Relaxed structures: In6P3AsSb2

In In6P3AsSb2, every As atom was replaced by N or Bi. Each began in the structure of In6P3AsSb2, and the atoms and the lattice relaxed within its symmetry.

In6P3AsSb2 (P3m1), relaxed in LDA (Quantum ESPRESSO):
{"group": "P3m1", "cell": {"a": 4.283, "c": 21.084}, "sites": [["As", "1a", 0, 0, 0.9583], ["In", "1a", 0, 0, 0.3396], ["In", "1a", 0, 0, 0.8344], ["In", "1b", "1/3", "2/3", 0.4946], ["In", "1b", "1/3", "2/3", 0.9989], ["In", "1c", "2/3", "1/3", 0.1546], ["In", "1c", "2/3", "1/3", 0.6796], ["P", "1a", 0, 0, 0.4589], ["P", "1b", "1/3", "2/3", 0.119], ["P", "1c", "2/3", "1/3", 0.7989], ["Sb", "1b", "1/3", "2/3", 0.6266], ["Sb", "1c", "2/3", "1/3", 0.2867]]}

In6P3NSb2 (P3m1), relaxed in r2SCAN (VASP):
{"group": "P3m1", "cell": {"a": 4.21, "c": 20.979}, "sites": [["In", "1a", 0, 0, 0.3373], ["In", "1a", 0, 0, 0.855], ["In", "1b", "1/3", "2/3", 0.4985], ["In", "1b", "1/3", "2/3", 0.9803], ["In", "1c", "2/3", "1/3", 0.1419], ["In", "1c", "2/3", "1/3", 0.6934], ["N", "1a", 0, 0, 0.9578], ["P", "1a", 0, 0, 0.4584], ["P", "1b", "1/3", "2/3", 0.1038], ["P", "1c", "2/3", "1/3", 0.8131], ["Sb", "1b", "1/3", "2/3", 0.6329], ["Sb", "1c", "2/3", "1/3", 0.2778]]}

In6P3NSb2 (P3m1), relaxed in PBEsol (VASP):
{"group": "P3m1", "cell": {"a": 4.184, "c": 20.918}, "sites": [["In", "1a", 0, 0, 0.3375], ["In", "1a", 0, 0, 0.8552], ["In", "1b", "1/3", "2/3", 0.4985], ["In", "1b", "1/3", "2/3", 0.98], ["In", "1c", "2/3", "1/3", 0.1418], ["In", "1c", "2/3", "1/3", 0.6937], ["N", "1a", 0, 0, 0.9581], ["P", "1a", 0, 0, 0.4583], ["P", "1b", "1/3", "2/3", 0.1035], ["P", "1c", "2/3", "1/3", 0.8133], ["Sb", "1b", "1/3", "2/3", 0.6326], ["Sb", "1c", "2/3", "1/3", 0.2774]]}

In6P3BiSb2 (P3m1), relaxed in PBEsol (VASP):
{"group": "P3m1", "cell": {"a": 4.395, "c": 21.731}, "sites": [["Bi", "1a", 0, 0, 0.9554], ["In", "1a", 0, 0, 0.342], ["In", "1a", 0, 0, 0.8216], ["In", "1b", "1/3", "2/3", 0.0126], ["In", "1b", "1/3", "2/3", 0.4921], ["In", "1c", "2/3", "1/3", 0.1628], ["In", "1c", "2/3", "1/3", 0.6715], ["P", "1a", 0, 0, 0.4592], ["P", "1b", "1/3", "2/3", 0.1293], ["P", "1c", "2/3", "1/3", 0.7891], ["Sb", "1b", "1/3", "2/3", 0.6221], ["Sb", "1c", "2/3", "1/3", 0.2924]]}

In6P3BiSb2 (P3m1), relaxed in LDA (Quantum ESPRESSO):
{"group": "P3m1", "cell": {"a": 4.351, "c": 21.494}, "sites": [["Bi", "1a", 0, 0, 0.9555], ["In", "1a", 0, 0, 0.3418], ["In", "1a", 0, 0, 0.8218], ["In", "1b", "1/3", "2/3", 0.0124], ["In", "1b", "1/3", "2/3", 0.4922], ["In", "1c", "2/3", "1/3", 0.1627], ["In", "1c", "2/3", "1/3", 0.6714], ["P", "1a", 0, 0, 0.4592], ["P", "1b", "1/3", "2/3", 0.1292], ["P", "1c", "2/3", "1/3", 0.7892], ["Sb", "1b", "1/3", "2/3", 0.6221], ["Sb", "1c", "2/3", "1/3", 0.2924]]}
